Relaxed structures: MgCdSn2O6

Biaxial strain was applied to MgCdSn2O6 in the (11-20) plane. Positive strain is tensile. The atoms and the rest of the lattice relaxed, so that the only stress is the imposed one.

MgCdSn2O6 (R3), -1.5% biaxial strain in the (11-20) plane, relaxed in PBE (VASP):
10
Lattice="4.1722 -2.8513 2.7596 0.4938 -5.7014 0.0013 4.1716 -2.8501 -2.7575" pbc="T T T"
O 5.255 -6.578 -2.143
O 2.53 -5.76 -1.044
O 5.033 -3.824 -0.847
Sn 7.479 -9.669 0.003
Cd 5.561 -7.161 -0.017
Mg 3.152 -4.08 0.005
Sn 1.319 -1.684 0.005
O 3.68 -7.79 0.969
O 6.532 -5.581 1.194
O 3.646 -4.887 1.891

MgCdSn2O6 (R3), -0.75% biaxial strain in the (11-20) plane, relaxed in PBE (VASP):
10
Lattice="4.2039 -2.8728 2.7438 0.4976 -5.7448 0.0009 4.2034 -2.872 -2.7423" pbc="T T T"
O 5.29 -6.622 -2.13
O 2.546 -5.808 -1.036
O 5.076 -3.849 -0.842
Sn 7.539 -9.736 0.002
Cd 5.606 -7.226 -0.008
Mg 3.179 -4.108 0.003
Sn 1.328 -1.705 0.003
O 3.704 -7.847 0.96
O 6.579 -5.619 1.181
O 3.678 -4.927 1.88

MgCdSn2O6 (R3), +0.75% biaxial strain in the (11-20) plane, relaxed in PBE (VASP):
10
Lattice="4.2668 -2.9151 2.7108 0.5051 -5.8316 -0.0016 4.2676 -2.9165 -2.7136" pbc="T T T"
O 5.359 -6.711 -2.106
O 2.578 -5.905 -1.023
O 5.162 -3.901 -0.836
Sn 7.657 -9.87 -0.004
Cd 5.695 -7.355 0.007
Mg 3.234 -4.165 -0.004
Sn 1.347 -1.747 -0.003
O 3.751 -7.961 0.941
O 6.673 -5.696 1.152
O 3.743 -5.006 1.854

MgCdSn2O6 (R3), +1.5% biaxial strain in the (11-20) plane, relaxed in PBE (VASP):
10
Lattice="4.298 -2.9357 2.6935 0.5089 -5.875 -0.0041 4.2999 -2.9393 -2.7004" pbc="T T T"
O 5.393 -6.757 -2.095
O 2.594 -5.953 -1.019
O 5.205 -3.927 -0.835
Sn 7.715 -9.936 -0.009
Cd 5.738 -7.419 0.012
Mg 3.264 -4.193 -0.008
Sn 1.356 -1.769 -0.006
O 3.775 -8.017 0.93
O 6.719 -5.735 1.137
O 3.775 -5.045 1.84

MgCdSn2O6 (R3), +1.5% biaxial strain in the (11-20) plane, other dimensions held, relaxed in PBE (VASP):
10
Lattice="4.299 -2.9375 2.7276 0.5089 -5.875 0 4.299 -2.9375 -2.7276" pbc="T T T"
O 5.391 -6.754 -2.112
O 2.593 -5.956 -1.029
O 5.206 -3.929 -0.844
Sn 7.712 -9.94 0
Cd 5.737 -7.411 0.01
Mg 3.265 -4.202 -0.002
Sn 1.361 -1.767 -0.003
O 3.776 -8.012 0.948
O 6.716 -5.733 1.158
O 3.776 -5.046 1.872
